Relaxed structures: ZnRh2O4

In ZnRh2O4, a fraction x of the Zn atoms was replaced by Cd. Every composition used one cell of 14 atoms with 2 of these sites, and the atoms and the lattice relaxed.

ZnCdRh4O8 (F-43m), relaxed in r2SCAN (VASP):
{"group": "F-43m", "cell": {"a": 8.684}, "sites": [["Cd", "4c", 0.25, 0.25, 0.25], ["O", "16e", 0.1075, 0.1075, 0.1075], ["O", "16e", 0.1359, 0.1359, 0.6359], ["Rh", "16e", 0.125, 0.125, 0.875], ["Zn", "4b", 0, 0, 0.5]]}
